Relaxed structures: NaBaHgBi

One point defect at a time was put into NaBaHgBi: Na vacancy; Hg vacancy; Ba interstitial. The perfect cell has 32 atoms. Its lattice was held, and the atoms relaxed.

A neutral Na vacancy in NaBaHgBi (F-43m), 32-atom cell, relaxed in r2SCAN:
{"group": "F-43m", "cell": {"a": 16.29}, "sites": [["Ba", "4c", 0.25, 0.25, 0.25], ["Ba", "4d", 0.25, 0.25, 0.75], ["Ba", "24f", 0, 0, 0.2457], ["Bi", "16e", 0.1247, 0.1247, 0.3753], ["Bi", "16e", 0.127, 0.127, 0.873], ["Hg", "16e", 0.1249, 0.1249, 0.6249], ["Hg", "16e", 0.1256, 0.1256, 0.1256], ["Na", "4b", 0, 0, 0.5], ["Na", "24g", 0.0022, 0.25, 0.75]]}

A neutral Na vacancy in NaBaHgBi (F-43m), 32-atom cell, relaxed in PBEsol:
{"group": "F-43m", "cell": {"a": 16.011}, "sites": [["Ba", "4c", 0.25, 0.25, 0.25], ["Ba", "4d", 0.25, 0.25, 0.75], ["Ba", "24f", 0, 0, 0.2464], ["Bi", "16e", 0.1247, 0.1247, 0.3753], ["Bi", "16e", 0.1264, 0.1264, 0.8736], ["Hg", "16e", 0.1251, 0.1251, 0.1251], ["Hg", "16e", 0.1252, 0.1252, 0.6252], ["Na", "4b", 0, 0, 0.5], ["Na", "24g", 0.0015, 0.25, 0.75]]}

A neutral Hg vacancy in NaBaHgBi (F-43m), 32-atom cell, relaxed in r2SCAN:
{"group": "F-43m", "cell": {"a": 16.29}, "sites": [["Ba", "16e", 0.1252, 0.1252, 0.3748], ["Ba", "16e", 0.1255, 0.1255, 0.8745], ["Bi", "4a", 0, 0, 0], ["Bi", "4b", 0, 0, 0.5], ["Bi", "24g", 0.0008, 0.25, 0.75], ["Hg", "4c", 0.25, 0.25, 0.25], ["Hg", "24f", 0, 0, 0.2493], ["Na", "16e", 0.1237, 0.1237, 0.6237], ["Na", "16e", 0.1247, 0.1247, 0.1247]]}

A neutral Hg vacancy in NaBaHgBi (F-43m), 32-atom cell, relaxed in PBEsol:
{"group": "F-43m", "cell": {"a": 16.011}, "sites": [["Ba", "16e", 0.1251, 0.1251, 0.3749], ["Ba", "16e", 0.1255, 0.1255, 0.8745], ["Bi", "4a", 0, 0, 0], ["Bi", "4b", 0, 0, 0.5], ["Bi", "24g", 0.0004, 0.25, 0.75], ["Hg", "4c", 0.25, 0.25, 0.25], ["Hg", "24f", 0, 0, 0.2491], ["Na", "16e", 0.1238, 0.1238, 0.6238], ["Na", "16e", 0.1248, 0.1248, 0.1248]]}

A neutral Ba interstitial in NaBaHgBi (F-43m), 32-atom cell, relaxed in r2SCAN:
33
Lattice="0 8.1449 8.1449 8.1449 0 8.1449 8.1449 8.1449 0" pbc="T T T"
Na 7.817 7.651 0.196
Ba 4.125 4.165 0.278
Bi 1.992 2.102 2.315
Bi 6.2 6.248 2.315
Na 8.115 4.237 4.134
Na 4.23 8.18 4.107
Na 4.158 0.143 4.22
Ba 4.158 4.15 4.177
Na 0.15 4.193 4.227
Ba 8.218 8.239 4.37
Bi 10.427 6.02 6.001
Bi 5.998 10.377 6.081
Bi 2.157 6.072 6.231
Hg 6.081 6.218 6.16
Hg 10.289 10.317 6.179
Bi 6.094 2.205 6.299
Na 4.04 4.086 8.077
Ba 8.105 4.395 8.247
Ba 4.147 8.138 8.27
Ba 12.191 8.271 8.254
Na 8.263 8.377 8.291
Ba 8.227 12.203 8.255
Hg 14.576 10.105 10.113
Bi 6.473 6.597 10.296
Hg 10.114 14.399 10.295
Hg 10.152 6.298 10.415
Hg 6.228 10.135 10.375
Bi 10.238 10.282 10.406
Ba 12.655 12.533 11.754
Ba 8.271 8.307 12.654
Na 10.83 10.87 13.515
Hg 14.224 14.258 14.314
Hg 9.476 9.668 15.562

A neutral Ba interstitial in NaBaHgBi (F-43m), 32-atom cell, relaxed in PBEsol:
33
Lattice="0 8.0054 8.0054 8.0054 0 8.0054 8.0054 8.0054 0" pbc="T T T"
Na 7.648 7.494 0.16
Ba 4.045 4.084 0.303
Bi 1.913 2.035 2.279
Bi 6.086 6.132 2.297
Na 4.152 8.046 4.043
Na 4.095 0.134 4.138
Ba 4.079 4.048 4.092
Na 0.121 4.134 4.15
Na 7.987 4.148 4.08
Ba 8.06 8.077 4.316
Bi 10.282 5.929 5.892
Bi 5.915 10.227 5.975
Bi 2.142 6.001 6.132
Hg 5.946 6.086 6.065
Hg 10.113 10.146 6.075
Bi 6.031 2.176 6.229
Na 3.998 4.046 7.963
Ba 8.001 4.36 8.12
Ba 4.093 8.04 8.135
Ba 11.994 8.121 8.116
Na 8.134 8.233 8.093
Ba 8.082 12.016 8.112
Hg 14.356 9.921 9.937
Bi 6.36 6.496 10.115
Hg 9.932 14.186 10.115
Hg 6.167 9.967 10.199
Bi 10.032 10.081 10.199
Hg 9.994 6.216 10.265
Ba 12.421 12.3 11.502
Ba 8.118 8.153 12.436
Na 10.659 10.662 13.288
Hg 13.925 13.965 14.041
Hg 9.285 9.51 15.302
